Orthorhombic CuAgAl2Te4 from first principles

This crystal was built from CuAlTe2 (I-42d) by replacing 50% of the Cu by Ag in an ordered pattern, then rearranging the Al and Ag atoms into a pattern of space group Aem2.

How was it computed?
The geometry is from r2SCAN (VASP, 500 eV cutoff) under symmetry constraints. Single-point runs followed with the hybrid HSE06 (VASP).

Computing times, on virtual CPUs of a shared Intel Xeon server
Method | k-points | One run
r2SCAN (VASP) | 4×4×3 | not given
r2SCAN (GPAW) | 4×4×3 | 5.5 min on 8 CPUs
MS2 (GPAW) | 4×4×3 | 9.9 min on 2 CPUs
HSE06 (VASP) | 2×2×2 | not given
sX-LDA (VASP) | 2×2×2 | not given
One run is the wall time to compute the 16-atom cell from scratch, at fixed geometry with those k-points, plus any analysis of its bands, orbitals and charges, which differs between methods.

Spin-orbit coupling is left out of the properties listed below, though the crystal holds Te.

Where are the atoms?
The crystal is orthorhombic (Aem2). Its primitive cell in extended XYZ format, in Å:
16
Lattice="-3.0675 3.0675 -6.1701 3.0675 -3.0675 -6.1701 -6.1583 -6.1583 0" pbc="T T T"
Al -6.152 -3.085 -3.213
Al -0.032 -0.032 -6.162
Al -3.047 -3.047 -12.332
Al -3.085 -6.152 -3.213
Ag -3.073 -0.006 -9.177
Ag -0.006 -3.073 -9.177
Cu -6.12 -6.12 -12.337
Cu -3.117 -3.117 -6.167
Te -4.607 -4.607 -7.746
Te -1.51 -1.51 -1.334
Te -4.57 -7.687 -4.696
Te -4.618 -1.6 -4.696
Te -4.63 -4.63 -1.576
Te -1.569 -1.569 -7.504
Te -1.6 -4.618 -4.696
Te -7.687 -4.57 -4.696

What is known of its stability?
At 0 K, the machine-learned potential PET-MAD-S 1.6 finds no imaginary vibration at the zone centre. In r2SCAN another ordering, of space group C2, lies 39 meV/atom lower.

What does the calculation predict?
Band gap (eV): r2SCAN gives 0.61, HSE06 gives 0.98
Formation energy (eV/atom): r2SCAN gives −0.388
Volume per atom (Å³): r2SCAN gives 29.14
Harmonic-mean electron mass (m_e): r2SCAN gives 0.172

In r2SCAN the gap is indirect; the valence edge is mainly Te p and Ag d; the conduction edge is mainly Te s and Al s. Local-orbital LDA in the program SIESTA disagrees on the formation energy, giving −0.193 eV/atom. vdW-DF3-opt1 typically makes a semiconductor's gap 1.2 eV too narrow. VdW-DF3-opt1 in the program Quantum ESPRESSO disagrees on the band gap, giving 0.22 eV.